Relaxed structures: TlScF4

A uniaxial stress strained TlScF4 along [001]. Positive strain is tensile. The atoms and the rest of the lattice relaxed, so that the only stress is the imposed one.

TlScF4 (P4/mmm), relaxed in LDA (GPAW):
{"group": "P4/mmm", "cell": {"a": 3.925, "c": 6.445}, "sites": [["F", "2f", 0, 0.5, 0], ["F", "2g", 0, 0, 0.3041], ["Sc", "1a", 0, 0, 0], ["Tl", "1d", 0.5, 0.5, 0.5]]}

TlScF4 (P4/mmm), relaxed in PBE (CP2K):
{"group": "P4/mmm", "cell": {"a": 4.06, "c": 6.774}, "sites": [["F", "2f", 0, 0.5, 0], ["F", "2g", 0, 0, 0.2949], ["Sc", "1a", 0, 0, 0], ["Tl", "1d", 0.5, 0.5, 0.5]]}

TlScF4 (P4/mmm), +1% uniaxial strain along [001], relaxed in PBEsol (Quantum ESPRESSO):
{"group": "P4/mmm", "cell": {"a": 3.99, "c": 6.701}, "sites": [["F", "2f", 0, 0.5, 0], ["F", "2g", 0, 0, 0.2967], ["Sc", "1a", 0, 0, 0], ["Tl", "1d", 0.5, 0.5, 0.5]]}

TlScF4 (P4/mmm), +1% uniaxial strain along [001], relaxed in LDA (GPAW):
{"group": "P4/mmm", "cell": {"a": 3.922, "c": 6.509}, "sites": [["F", "2f", 0, 0.5, 0], ["F", "2g", 0, 0, 0.3021], ["Sc", "1a", 0, 0, 0], ["Tl", "1d", 0.5, 0.5, 0.5]]}

TlScF4 (P4/mmm), +1% uniaxial strain along [001], relaxed in PBE (CP2K):
{"group": "P4/mmm", "cell": {"a": 4.057, "c": 6.846}, "sites": [["F", "2f", 0, 0.5, 0], ["F", "2g", 0, 0, 0.2925], ["Sc", "1a", 0, 0, 0], ["Tl", "1d", 0.5, 0.5, 0.5]]}

TlScF4 (P4/mmm), +2% uniaxial strain along [001], relaxed in PBEsol (Quantum ESPRESSO):
{"group": "P4/mmm", "cell": {"a": 3.988, "c": 6.767}, "sites": [["F", "2f", 0, 0.5, 0], ["F", "2g", 0, 0, 0.2946], ["Sc", "1a", 0, 0, 0], ["Tl", "1d", 0.5, 0.5, 0.5]]}

TlScF4 (P4/mmm), +2% uniaxial strain along [001], relaxed in LDA (GPAW):
{"group": "P4/mmm", "cell": {"a": 3.919, "c": 6.573}, "sites": [["F", "2f", 0, 0.5, 0], ["F", "2g", 0, 0, 0.3001], ["Sc", "1a", 0, 0, 0], ["Tl", "1d", 0.5, 0.5, 0.5]]}

TlScF4 (P4/mmm), +2% uniaxial strain along [001], relaxed in PBE (CP2K):
{"group": "P4/mmm", "cell": {"a": 4.054, "c": 6.914}, "sites": [["F", "2f", 0, 0.5, 0], ["F", "2g", 0, 0, 0.2908], ["Sc", "1a", 0, 0, 0], ["Tl", "1d", 0.5, 0.5, 0.5]]}

TlScF4 (P4/mmm), +3% uniaxial strain along [001], relaxed in PBEsol (Quantum ESPRESSO):
{"group": "P4/mmm", "cell": {"a": 3.985, "c": 6.833}, "sites": [["F", "2f", 0, 0.5, 0], ["F", "2g", 0, 0, 0.2925], ["Sc", "1a", 0, 0, 0], ["Tl", "1d", 0.5, 0.5, 0.5]]}

TlScF4 (P4/mmm), +3% uniaxial strain along [001], relaxed in LDA (GPAW):
{"group": "P4/mmm", "cell": {"a": 3.916, "c": 6.638}, "sites": [["F", "2f", 0, 0.5, 0], ["F", "2g", 0, 0, 0.298], ["Sc", "1a", 0, 0, 0], ["Tl", "1d", 0.5, 0.5, 0.5]]}

TlScF4 (P4/mmm), +3% uniaxial strain along [001], relaxed in r2SCAN (GPAW):
{"group": "P4/mmm", "cell": {"a": 4.0, "c": 6.826}, "sites": [["F", "2f", 0, 0.5, 0], ["F", "2g", 0, 0, 0.2934], ["Sc", "1a", 0, 0, 0], ["Tl", "1d", 0.5, 0.5, 0.5]]}

TlScF4 (P4/mmm), +3% uniaxial strain along [001], relaxed in PBE (CP2K):
{"group": "P4/mmm", "cell": {"a": 4.051, "c": 6.982}, "sites": [["F", "2f", 0, 0.5, 0], ["F", "2g", 0, 0, 0.2886], ["Sc", "1a", 0, 0, 0], ["Tl", "1d", 0.5, 0.5, 0.5]]}

TlScF4 (P4/mmm), +3% uniaxial strain along [001], other dimensions held, relaxed in PBEsol (Quantum ESPRESSO):
{"group": "P4/mmm", "cell": {"a": 3.99, "c": 6.833}, "sites": [["F", "2f", 0, 0.5, 0], ["F", "2g", 0, 0, 0.2924], ["Sc", "1a", 0, 0, 0], ["Tl", "1d", 0.5, 0.5, 0.5]]}

TlScF4 (P4/mmm), +3% uniaxial strain along [001], other dimensions held, relaxed in LDA (GPAW):
{"group": "P4/mmm", "cell": {"a": 3.925, "c": 6.638}, "sites": [["F", "2f", 0, 0.5, 0], ["F", "2g", 0, 0, 0.2979], ["Sc", "1a", 0, 0, 0], ["Tl", "1d", 0.5, 0.5, 0.5]]}

TlScF4 (P4/mmm), +3% uniaxial strain along [001], other dimensions held, relaxed in PBE (CP2K):
{"group": "P4/mmm", "cell": {"a": 4.06, "c": 6.982}, "sites": [["F", "2f", 0, 0.5, 0], ["F", "2g", 0, 0, 0.2884], ["Sc", "1a", 0, 0, 0], ["Tl", "1d", 0.5, 0.5, 0.5]]}
